HgSn3SbAs (P21/m)

The starting structure is a calculated one from the Alexandria database (agm005033279).

Method
Structure relaxed by r2SCAN in a DFT program. Also run on that structure: the hybrid HISS. Relaxed separately: PBEsol and the machine-learned potential MACE-MPA-0.

Computing times, on virtual CPUs of a shared Intel Xeon server
Method | k-points | One run
r2SCAN | 4×8×4 | 94 s on 2 CPUs
PBEsol | 4×8×4 | 1.9 min on 1 CPU
r2SCAN+D3(BJ)-ATM | 4×8×4 | 55 s on 2 CPUs
HSE06 | 4×8×4 | 2.3 min on 8 CPUs
HISS | 4×8×4 | 2.1 min on 8 CPUs
MACE-MPA-0 | n/a | under 1 s on 1 CPU
One run is the wall time to compute the 12-atom cell from scratch, at fixed geometry with those k-points, plus any analysis of its bands, orbitals and charges, which differs between methods.

HISS tends to make a metal's bands too wide and its moments too large, so a GGA is often nearer to measurement. HISS is a doubly range-separated hybrid on PBE, with exact exchange only at middle range. The density of states is a broadened average over interpolated bands, and can be 20% or more from the value at the Fermi level itself.

Structure
The crystal is monoclinic (P21/m). Its primitive cell in extended XYZ format, in Å:
12
Lattice="8.7892 0 0.0377 0 4.1153 0 -0.4698 0 8.9364" pbc="T T T"
As 5.387 3.087 1.457
As 2.933 1.029 7.517
Sn 0.905 3.087 7.464
Sn 7.414 1.029 1.51
Sn 4.973 3.087 7.564
Sn 3.347 1.029 1.411
Sn 5.278 3.087 4.414
Sn 3.041 1.029 4.56
Sb 0.94 3.087 4.428
Sb 7.379 1.029 4.546
Hg 1.022 3.087 1.458
Hg 7.298 1.029 7.516

Properties
Formation energy (eV/atom): r2SCAN gives 0.061, PBEsol gives −0.018, MACE-MPA-0 gives 0.011
Volume per atom (Å³): r2SCAN gives 26.94, PBEsol gives 26.12, MACE-MPA-0 gives 27.90
Bulk modulus (GPa): PBEsol gives 54, MACE-MPA-0 gives 33
Density of states within 0.4 eV of E_F (states/eV per atom): r2SCAN gives 0.44, PBEsol gives 0.47, HISS gives 0.39
Highest phonon at Γ (cm⁻¹): PBEsol gives 146, MACE-MPA-0 gives 123

It has no band gap in r2SCAN. It has none in HSE06 or HISS either.

Stability
At 0 K, PBEsol finds no imaginary vibration at the zone centre. In r2SCAN it is unstable against its elements.